Relaxed structures: InP

In InP at 1 GPa, every In atom was replaced by Al, Ga or Tl. Each began in the structure of InP, and the atoms and the lattice relaxed at 1 GPa within its symmetry.

AlP (I4/m), at 1 GPa, relaxed in PBEsol (our DFT code):
{"group": "I4/m", "cell": {"a": 8.701, "c": 3.481}, "sites": [["Al", "8h", 0.0777, 0.6702, 0.5], ["P", "8h", 0.1283, 0.8669, 0]]}

AlP (I4/m), at 1 GPa, relaxed in SOGGA (VASP):
{"group": "I4/m", "cell": {"a": 8.572, "c": 3.415}, "sites": [["Al", "8h", 0.0561, 0.679, 0.5], ["P", "8h", 0.1261, 0.1411, 0]]}

GaP (I4/m), at 1 GPa, relaxed in PBEsol (our DFT code):
{"group": "I4/m", "cell": {"a": 8.789, "c": 3.632}, "sites": [["Ga", "8h", 0.0913, 0.6636, 0.5], ["P", "8h", 0.1125, 0.8588, 0]]}

GaP (I4/m), at 1 GPa, relaxed in SOGGA (VASP):
{"group": "I4/m", "cell": {"a": 8.746, "c": 3.564}, "sites": [["Ga", "8h", 0.0894, 0.6629, 0.5], ["P", "8h", 0.1153, 0.861, 0]]}

GaP (I4/m), at 1 GPa, relaxed in r2SCAN (our DFT code):
{"group": "I4/m", "cell": {"a": 8.851, "c": 3.708}, "sites": [["Ga", "8h", 0.0949, 0.6669, 0.5], ["P", "8h", 0.1082, 0.8563, 0]]}

GaP (I4/m), at 1 GPa, relaxed in HSE06 (our DFT code):
{"group": "I4/m", "cell": {"a": 8.864, "c": 3.715}, "sites": [["Ga", "8h", 0.0929, 0.6687, 0.5], ["P", "8h", 0.1085, 0.8581, 0]]}

TlP (I4/m), at 1 GPa, relaxed in PBEsol (our DFT code):
{"group": "I4/m", "cell": {"a": 9.598, "c": 4.251}, "sites": [["P", "8h", 0.1123, 0.1194, 0], ["Tl", "8h", 0.0647, 0.6936, 0.5]]}

TlP (I4/m), at 1 GPa, relaxed in SOGGA (VASP):
{"group": "I4/m", "cell": {"a": 9.522, "c": 4.204}, "sites": [["P", "8h", 0.1127, 0.1203, 0], ["Tl", "8h", 0.0628, 0.6926, 0.5]]}

TlP (I4/m), at 1 GPa, relaxed in r2SCAN (our DFT code):
{"group": "I4/m", "cell": {"a": 9.793, "c": 4.351}, "sites": [["P", "8h", 0.1105, 0.1161, 0], ["Tl", "8h", 0.0674, 0.697, 0.5]]}

TlP (I4/m), at 1 GPa, relaxed in r2SCAN-L (VASP):
{"group": "I4/m", "cell": {"a": 9.841, "c": 4.397}, "sites": [["P", "8h", 0.1075, 0.1178, 0], ["Tl", "8h", 0.0638, 0.6997, 0.5]]}

TlP (I4/m), at 1 GPa, relaxed in HSE06 (our DFT code):
{"group": "I4/m", "cell": {"a": 9.8, "c": 4.389}, "sites": [["P", "8h", 0.1081, 0.1177, 0], ["Tl", "8h", 0.0647, 0.7021, 0.5]]}
